Relaxed structures: Fe3Si

In Fe3Si, one Si atom in 8 was replaced by In, Sn or Sb. All runs used one cell of 32 atoms, in which the atoms and the lattice relaxed.

In substituting for Si in Fe3Si (Fm-3m), 1 in 8, spin-polarized, relaxed in PBEsol:
{"group": "Fm-3m", "cell": {"a": 11.163}, "sites": [["Fe", "8c", 0.25, 0.25, 0.25], ["Fe", "24e", 0, 0, 0.2495], ["Fe", "32f", 0.124, 0.124, 0.124], ["Fe", "32f", 0.1306, 0.1306, 0.3694], ["In", "4b", 0, 0, 0.5], ["Si", "4a", 0, 0, 0], ["Si", "24d", 0, 0.25, 0.25]]}

In substituting for Si in Fe3Si (Fm-3m), 1 in 8, spin-polarized, relaxed in r2SCAN (doubtful):
{"group": "Fm-3m", "cell": {"a": 11.36}, "sites": [["Fe", "8c", 0.25, 0.25, 0.25], ["Fe", "24e", 0, 0, 0.2492], ["Fe", "32f", 0.1248, 0.1248, 0.1248], ["Fe", "32f", 0.13, 0.13, 0.37], ["In", "4b", 0, 0, 0.5], ["Si", "4a", 0, 0, 0], ["Si", "24d", 0, 0.25, 0.25]]}

Sn substituting for Si in Fe3Si (Fm-3m), 1 in 8, spin-polarized, relaxed in PBEsol:
{"group": "Fm-3m", "cell": {"a": 11.16}, "sites": [["Fe", "8c", 0.25, 0.25, 0.25], ["Fe", "24e", 0, 0, 0.2485], ["Fe", "32f", 0.1242, 0.1242, 0.1242], ["Fe", "32f", 0.1301, 0.1301, 0.3699], ["Si", "4a", 0, 0, 0], ["Si", "24d", 0, 0.25, 0.25], ["Sn", "4b", 0, 0, 0.5]]}

Sn substituting for Si in Fe3Si (Fm-3m), 1 in 8, spin-polarized, relaxed in r2SCAN (doubtful):
{"group": "Fm-3m", "cell": {"a": 11.354}, "sites": [["Fe", "8c", 0.25, 0.25, 0.25], ["Fe", "24e", 0, 0, 0.2493], ["Fe", "32f", 0.1246, 0.1246, 0.1246], ["Fe", "32f", 0.1301, 0.1301, 0.3699], ["Si", "4a", 0, 0, 0], ["Si", "24d", 0, 0.25, 0.25], ["Sn", "4b", 0, 0, 0.5]]}

Sb substituting for Si in Fe3Si (Fm-3m), 1 in 8, spin-polarized, relaxed in PBEsol:
{"group": "Fm-3m", "cell": {"a": 11.153}, "sites": [["Fe", "8c", 0.25, 0.25, 0.25], ["Fe", "24e", 0, 0, 0.2471], ["Fe", "32f", 0.1245, 0.1245, 0.1245], ["Fe", "32f", 0.1292, 0.1292, 0.3708], ["Sb", "4b", 0, 0, 0.5], ["Si", "4a", 0, 0, 0], ["Si", "24d", 0, 0.25, 0.25]]}

Sb substituting for Si in Fe3Si (Fm-3m), 1 in 8, spin-polarized, relaxed in r2SCAN (doubtful):
{"group": "Fm-3m", "cell": {"a": 11.345}, "sites": [["Fe", "8c", 0.25, 0.25, 0.25], ["Fe", "24e", 0, 0, 0.2488], ["Fe", "32f", 0.1245, 0.1245, 0.1245], ["Fe", "32f", 0.1297, 0.1297, 0.3703], ["Sb", "4b", 0, 0, 0.5], ["Si", "4a", 0, 0, 0], ["Si", "24d", 0, 0.25, 0.25]]}
